Relaxed structures: CdZn3S3Se

Biaxial strain was applied to CdZn3S3Se in the (0001) plane. Positive strain is tensile. Indices refer to the conventional cell of the ordered crystal (R3m). On the cubic axes of the simpler crystal in which S and Se aren't told apart, (0001) is of the type {111}. The atoms and the rest of the lattice relaxed, so that the only stress is the imposed one.

CdZn3S3Se (R3m), +1% biaxial strain in the (0001) plane, relaxed in PBEsol (VASP):
{"group": "R3m", "cell": {"a": 7.934, "c": 9.502}, "sites": [["Cd", "3a", 0, 0, 0.9918], ["S", "9b", 0.0167, 0.5084, 0.2477], ["Se", "3a", 0, 0, 0.263], ["Zn", "9b", 0.171, 0.342, 0.3341]]}

CdZn3S3Se (R3m), +2% biaxial strain in the (0001) plane, relaxed in PBEsol (VASP):
{"group": "R3m", "cell": {"a": 8.012, "c": 9.434}, "sites": [["Cd", "3a", 0, 0, 0.9903], ["S", "9b", 0.0167, 0.5083, 0.2487], ["Se", "3a", 0, 0, 0.2639], ["Zn", "9b", 0.1709, 0.3419, 0.3332]]}

CdZn3S3Se (R3m), +3% biaxial strain in the (0001) plane, relaxed in PBEsol (VASP):
{"group": "R3m", "cell": {"a": 8.091, "c": 9.369}, "sites": [["Cd", "3a", 0, 0, 0.9888], ["S", "9b", 0.0167, 0.5083, 0.2497], ["Se", "3a", 0, 0, 0.2646], ["Zn", "9b", 0.1709, 0.3417, 0.3324]]}

CdZn3S3Se (R3m), +3% biaxial strain in the (0001) plane, other dimensions held, relaxed in PBEsol (VASP):
{"group": "R3m", "cell": {"a": 8.091, "c": 9.571}, "sites": [["Cd", "3a", 0, 0, 0.9912], ["S", "9b", 0.0163, 0.5082, 0.2482], ["Se", "3a", 0, 0, 0.2633], ["Zn", "9b", 0.1709, 0.3418, 0.3336]]}
